Relaxed structures: WMo3S3Se5

One point defect at a time was put into WMo3S3Se5: Se-on-S antisite (site 3 of 3); Se vacancy (site 1 of 5). The perfect cell has 24 atoms. Its lattice was held, and the atoms relaxed.

WMo3S3Se5 (P1), relaxed in HSE06+D3 (VASP):
24
Lattice="-1.1391 3.2167 5.4487 1.1391 3.2167 -5.4487 -13.2118 -1.6083 -0.0038" pbc="T T T"
W -2.394 3.216 -4.297
Se -10.97 1.609 -3.275
S -4.27 3.216 -2.834
Se -7.71 1.609 -2.599
S -1.266 3.216 -2.203
Mo -2.951 1.608 -1.649
Mo -2.951 4.824 -1.649
Mo -9.714 1.609 -1.105
S -11.377 0.001 -0.525
S -11.377 3.217 -0.525
Se -4.964 1.608 -0.141
Se -4.964 4.824 -0.141
Se -8.25 0.001 0.134
Se -8.25 3.217 0.134
Se -1.704 1.608 0.538
Se -1.704 4.824 0.538
W -3.533 3.216 1.151
Mo -10.284 0.001 1.587
Mo -10.284 3.217 1.587
Se -12.109 1.609 2.174
S -5.409 3.216 2.615
Se -8.849 1.609 2.849
S -2.405 3.216 3.246
Mo -10.853 1.609 4.344

WMo3S3Se5 (started in P1), relaxed in rVV10 (our DFT code):
{"group": "Cm", "cell": {"a": 26.467, "b": 3.303, "c": 5.715, "beta": 102.03}, "sites": [["Mo", "2a", 0.1246, 0.5, 0.3045], ["Mo", "2a", 0.3765, 0.5, 0.201], ["Mo", "2a", 0.3768, 0, 0.7079], ["S", "2a", 0.0641, 0, 0.4044], ["S", "2a", 0.185, 0, 0.5218], ["S", "2a", 0.4359, 0, 0.0957], ["Se", "2a", 0.059, 0.5, 0.9014], ["Se", "2a", 0.19, 0.5, 0.027], ["Se", "2a", 0.3098, 0, 0.973], ["Se", "2a", 0.3112, 0.5, 0.4749], ["Se", "2a", 0.4425, 0.5, 0.6004], ["W", "2a", 0.1245, 0, 0.7882]]}

WMo3S3Se5 (started in P1), relaxed in r2SCAN+D3(BJ) (our DFT code):
{"group": "Cm", "cell": {"a": 26.275, "b": 3.25, "c": 5.626, "beta": 102.01}, "sites": [["Mo", "2a", 0.1246, 0.5, 0.3031], ["Mo", "2a", 0.3764, 0.5, 0.202], ["Mo", "2a", 0.3767, 0, 0.7085], ["S", "2a", 0.0645, 0, 0.4038], ["S", "2a", 0.1846, 0, 0.5211], ["S", "2a", 0.4354, 0, 0.0965], ["Se", "2a", 0.0597, 0.5, 0.9005], ["Se", "2a", 0.1893, 0.5, 0.0257], ["Se", "2a", 0.3106, 0, 0.9742], ["Se", "2a", 0.3118, 0.5, 0.4759], ["Se", "2a", 0.4417, 0.5, 0.601], ["W", "2a", 0.1245, 0, 0.7878]]}

A neutral Se-on-S antisite (site 3 of 3) in WMo3S3Se5 (P1), 24-atom cell, relaxed in HSE06+D3 (VASP):
24
Lattice="-1.1391 3.2167 5.4487 1.1391 3.2167 -5.4487 -13.2118 -1.6083 -0.0038" pbc="T T T"
W -2.414 3.216 -4.303
Se -10.959 1.609 -3.292
S -4.266 3.216 -2.818
Se -7.701 1.609 -2.612
Se -1.131 3.216 -2.153
Mo -2.974 1.593 -1.631
Mo -2.974 4.839 -1.631
Mo -9.707 1.609 -1.119
S -11.369 0 -0.537
S -11.369 3.218 -0.537
Se -4.991 1.609 -0.132
Se -4.991 4.823 -0.132
Se -8.243 0.001 0.121
Se -8.243 3.217 0.121
Se -1.727 1.608 0.548
Se -1.728 4.824 0.548
W -3.557 3.216 1.16
Mo -10.275 0.002 1.574
Mo -10.275 3.216 1.574
Se -12.102 1.609 2.161
S -5.435 3.216 2.621
Se -8.84 1.609 2.837
S -2.428 3.216 3.254
Mo -10.845 1.609 4.331

A neutral Se-on-S antisite (site 3 of 3) in WMo3S3Se5 (P1), 24-atom cell, relaxed in rVV10 (our DFT code):
24
Lattice="-1.1668 3.3033 5.5945 1.1668 3.3033 -5.5945 -13.2336 -1.6517 0.0587" pbc="T T T"
W -2.395 3.303 -4.399
Se -10.998 1.652 -3.329
S -4.282 3.303 -2.877
Se -7.674 1.653 -2.637
Se -1.082 3.303 -2.197
Mo -2.967 1.634 -1.667
Mo -2.967 4.971 -1.667
Mo -9.725 1.652 -1.098
S -11.417 0 -0.5
S -11.417 3.305 -0.5
Se -5.024 1.653 -0.116
Se -5.024 4.953 -0.116
Se -8.226 0.001 0.171
Se -8.226 3.303 0.17
Se -1.701 1.651 0.573
Se -1.701 4.955 0.573
W -3.565 3.303 1.211
Mo -10.305 0.002 1.662
Mo -10.305 3.302 1.662
Se -12.173 1.652 2.272
S -5.483 3.303 2.705
Se -8.84 1.652 2.959
S -2.415 3.303 3.351
Mo -10.89 1.652 4.497

A neutral Se-on-S antisite (site 3 of 3) in WMo3S3Se5 (P1), 24-atom cell, relaxed in r2SCAN+D3(BJ) (our DFT code):
24
Lattice="-1.1525 3.2501 5.5066 1.1525 3.2501 -5.5066 -13.1372 -1.6251 0.0441" pbc="T T T"
W -2.382 3.25 -4.333
Se -10.901 1.625 -3.289
S -4.243 3.25 -2.836
Se -7.638 1.626 -2.607
Se -1.097 3.25 -2.166
Mo -2.947 1.609 -1.639
Mo -2.947 4.89 -1.639
Mo -9.653 1.625 -1.094
S -11.323 -0.001 -0.506
S -11.323 3.251 -0.506
Se -4.969 1.626 -0.115
Se -4.969 4.873 -0.115
Se -8.184 0.001 0.156
Se -8.184 3.25 0.155
Se -1.707 1.625 0.564
Se -1.707 4.875 0.564
W -3.537 3.25 1.189
Mo -10.226 0.002 1.625
Mo -10.226 3.249 1.625
Se -12.06 1.625 2.223
S -5.427 3.25 2.66
Se -8.789 1.625 2.901
S -2.405 3.25 3.298
Mo -10.804 1.625 4.413

A neutral Se vacancy (site 1 of 5) in WMo3S3Se5 (P1), 24-atom cell, relaxed in HSE06+D3 (VASP):
23
Lattice="-1.1391 3.2167 5.4487 1.1391 3.2167 -5.4487 -13.2118 -1.6083 -0.0038" pbc="T T T"
W -2.373 3.216 -4.285
S -4.246 3.216 -2.819
Se -7.724 1.609 -2.609
S -1.239 3.216 -2.193
Mo -2.925 1.608 -1.636
Mo -2.925 4.824 -1.635
Mo -9.726 1.609 -1.158
S -11.392 -0.01 -0.541
S -11.392 3.228 -0.542
Se -4.941 1.609 -0.129
Se -4.942 4.824 -0.129
Se -8.291 0.029 0.134
Se -8.292 3.188 0.134
Se -1.679 1.604 0.553
Se -1.68 4.829 0.553
W -3.508 3.216 1.163
Mo -10.305 -0.043 1.592
Mo -10.305 3.26 1.592
Se -12.126 1.609 2.171
S -5.383 3.216 2.628
Se -8.881 1.609 2.799
S -2.38 3.216 3.258
Mo -10.875 1.609 4.329

A neutral Se vacancy (site 1 of 5) in WMo3S3Se5 (P1), 24-atom cell, relaxed in rVV10 (our DFT code):
23
Lattice="-1.1668 3.3033 5.5945 1.1668 3.3033 -5.5945 -13.2336 -1.6517 0.0587" pbc="T T T"
W -2.356 3.303 -4.384
S -4.267 3.303 -2.884
Se -7.7 1.652 -2.628
S -1.199 3.303 -2.247
Mo -2.918 1.652 -1.676
Mo -2.918 4.954 -1.676
Mo -9.747 1.652 -1.132
S -11.441 -0.008 -0.498
S -11.441 3.312 -0.498
Se -4.975 1.652 -0.119
Se -4.976 4.953 -0.119
Se -8.273 0.025 0.187
Se -8.273 3.279 0.187
Se -1.653 1.646 0.574
Se -1.653 4.96 0.574
W -3.517 3.303 1.21
Mo -10.338 -0.043 1.685
Mo -10.338 3.348 1.685
Se -12.196 1.652 2.284
S -5.431 3.303 2.708
Se -8.883 1.652 2.932
S -2.368 3.303 3.35
Mo -10.926 1.652 4.5

A neutral Se vacancy (site 1 of 5) in WMo3S3Se5 (P1), 24-atom cell, relaxed in r2SCAN+D3(BJ) (our DFT code):
23
Lattice="-1.1525 3.2501 5.5066 1.1525 3.2501 -5.5066 -13.1372 -1.6251 0.0441" pbc="T T T"
W -2.345 3.25 -4.317
S -4.229 3.25 -2.84
Se -7.661 1.625 -2.601
S -1.206 3.25 -2.21
Mo -2.901 1.625 -1.646
Mo -2.901 4.875 -1.646
Mo -9.671 1.625 -1.13
S -11.343 -0.009 -0.507
S -11.343 3.26 -0.507
Se -4.922 1.626 -0.115
Se -4.923 4.874 -0.115
Se -8.228 0.026 0.169
Se -8.229 3.224 0.169
Se -1.662 1.62 0.567
Se -1.663 4.88 0.567
W -3.492 3.25 1.19
Mo -10.255 -0.041 1.645
Mo -10.255 3.292 1.645
Se -12.081 1.625 2.233
S -5.379 3.25 2.664
Se -8.827 1.625 2.869
S -2.36 3.25 3.3
Mo -10.834 1.625 4.413
